Relaxed structures: GaAlAs2

In GaAlAs2, one Ga atom in 9 (site 3 of 3) was replaced by Zn, Cd or Hg. All runs used one cell of 36 atoms, in which the atoms and the lattice relaxed.

Zn substituting for Ga (site 3 of 3) in GaAlAs2 (P3m1), 1 in 9, relaxed in PBEsol (GPAW):
{"group": "P31m", "cell": {"a": 6.927, "c": 19.855}, "sites": [["Al", "1a", 0, 0, 0.8346], ["Al", "2b", "1/3", "2/3", 0.8337], ["Al", "3c", 0, 0.6654, 0.3324], ["Al", "3c", 0, 0.6691, 0.0004], ["As", "1a", 0, 0, 0.0426], ["As", "1a", 0, 0, 0.3746], ["As", "1a", 0, 0, 0.7097], ["As", "2b", "1/3", "2/3", 0.0423], ["As", "2b", "1/3", "2/3", 0.3755], ["As", "2b", "1/3", "2/3", 0.7091], ["As", "3c", 0, 0.6657, 0.8757], ["As", "3c", 0, 0.6672, 0.5422], ["As", "3c", 0, 0.6708, 0.2088], ["Ga", "1a", 0, 0, 0.4985], ["Ga", "2b", "1/3", "2/3", 0.167], ["Ga", "2b", "1/3", "2/3", 0.4995], ["Ga", "3c", 0, 0.6671, 0.6664], ["Zn", "1a", 0, 0, 0.1645]]}

Hg substituting for Ga (site 3 of 3) in GaAlAs2 (P3m1), 1 in 9, relaxed in PBEsol (GPAW):
{"group": "P31m", "cell": {"a": 6.951, "c": 19.96}, "sites": [["Al", "1a", 0, 0, 0.1653], ["Al", "2b", "1/3", "2/3", 0.1683], ["Al", "3c", 0, 0.6622, 0.6647], ["Al", "3c", 0, 0.6656, 0.0021], ["As", "1a", 0, 0, 0.2896], ["As", "1a", 0, 0, 0.6258], ["As", "1a", 0, 0, 0.9653], ["As", "2b", "1/3", "2/3", 0.292], ["As", "2b", "1/3", "2/3", 0.6216], ["As", "2b", "1/3", "2/3", 0.9587], ["As", "3c", 0, 0.6513, 0.7878], ["As", "3c", 0, 0.6637, 0.126], ["As", "3c", 0, 0.6687, 0.4571], ["Ga", "1a", 0, 0, 0.5015], ["Ga", "2b", "1/3", "2/3", 0.498], ["Ga", "2b", "1/3", "2/3", 0.8349], ["Ga", "3c", 0, 0.6685, 0.3334], ["Hg", "1a", 0, 0, 0.836]]}
